Crystal record: Rb3OI (Pm-3m)

This crystal was built from Na3OI (Pm-3m) by replacing Na by Rb.

PBEsol: plane-wave DFT (VASP), gave the structure
HSE06: hybrid DFT (Quantum ESPRESSO), at the PBEsol geometry
PET-MAD-S 1.6: machine-learned potential, relaxed for itself
r2SCAN: meta-GGA DFT (VASP), relaxed for itself

Computing times, on virtual CPUs of a shared AMD EPYC server
Method | k-points | One run
PBEsol (VASP) | 5×5×5 | not given
r2SCAN (VASP) | 5×5×5 | not given
LC-ωPBE (VASP) | 3×3×3 | not given
HSE06 (Quantum ESPRESSO) | 3×3×3 | 5.8 min on 4 CPUs
PET-MAD-S 1.6 | n/a | under 1 s on 1 CPU
One run is the wall time to compute the 5-atom cell from scratch, at fixed geometry with those k-points, plus any analysis of its bands, orbitals and charges, which differs between methods.

Spin-orbit coupling is left out of the properties listed below, though the crystal holds I. The formation energy's elemental references include the I2 molecule.

data_Rb3OI
_symmetry_space_group_name_H-M 'Pm-3m'
_symmetry_Int_Tables_number 221
_cell_length_a 5.535
_cell_length_b 5.535
_cell_length_c 5.535
_cell_angle_alpha 90
_cell_angle_beta 90
_cell_angle_gamma 90
loop_
_atom_site_label
_atom_site_fract_x
_atom_site_fract_y
_atom_site_fract_z
O1 0.5 0.5 0.5
Rb1 0 0.5 0.5
I1 0 0 0

Rb has 4 I at 3.91 and 2 O at 2.77 Å.

Property | PBEsol | HSE06 | PET-MAD-S 1.6 | r2SCAN
Band gap (eV) | 0.54 | 1.73 | n/a | 0.99
Formation energy (eV/atom) | −1.284 | n/a | n/a | −1.425
Volume per atom (Å³) | 33.92 | n/a | 34.59 | 34.82
Bulk modulus (GPa) | 18 | n/a | 18 | n/a
Harmonic-mean electron mass (m_e) | 0.275 | n/a | n/a | 0.326
Harmonic-mean hole mass (m_e) | 0.94 | n/a | n/a | 1.17

In PBEsol the gap is direct; the valence edge is mainly O p. LC-ωPBE typically makes a semiconductor's gap 4.5 eV too wide. The hybrid LC-ωPBE in the program VASP disagrees on the band gap, giving 6.88 eV.

At 0 K, PBEsol finds no imaginary vibration at the zone centre.